Tetragonal Mg2GeZnO4 from first principles

Mg2GeZnO4 was built from Mg2CdZnO4 (P4/mmm; itself made from Mg3ZnO4 by substitution) by replacing Cd by Ge.

The geometry is from r2SCAN (VASP, 520 eV cutoff) under symmetry constraints. Values from the machine-learned potential MACE-MPA-0 follow a separate relaxation.

Computing times, on virtual CPUs of a shared Intel Xeon server
Method | k-points | One run
r2SCAN (VASP) | 9×9×9 | not given
r2SCAN (GPAW) | 9×9×9 | 3.8 min on 8 CPUs
r2SCAN+rVV10 (VASP) | 9×9×9 | not given
HSE03 (VASP) | 5×5×5 | not given
MACE-MPA-0 | n/a | under 1 s on 1 CPU
One run is the wall time to compute the 8-atom cell from scratch, at fixed geometry with those k-points, plus any analysis of its bands, orbitals and charges, which differs between methods.

A machine-learned potential finds that this structure, once disturbed, distorts and gains at least 51 meV per atom. The density of states is a broadened average over interpolated bands, and can be 20% or more from the value at the Fermi level itself.

The crystal is tetragonal (P4/mmm). Its primitive cell in extended XYZ format, in Å:
8
Lattice="4.3872 0 0 0 4.3872 0 0 0 4.3805" pbc="T T T"
O 0 0 2.19
O 2.194 2.194 2.19
O 0 2.194 0
O 2.194 0 0
Mg 0 2.194 2.19
Mg 2.194 0 2.19
Zn 0 0 0
Ge 2.194 2.194 0

At 0 K, MACE-MPA-0 finds it unstable, with imaginary vibration at the zone centre (down to 330i cm⁻¹).

Method | Formation energy (eV/atom) | Volume per atom (Å³) | Bulk modulus (GPa) | Density of states at E_F (states/eV per atom)
r2SCAN | −1.933 | 10.54 | n/a | 0.05
MACE-MPA-0 | −1.869 | 10.96 | 136 | n/a

It has no band gap in r2SCAN.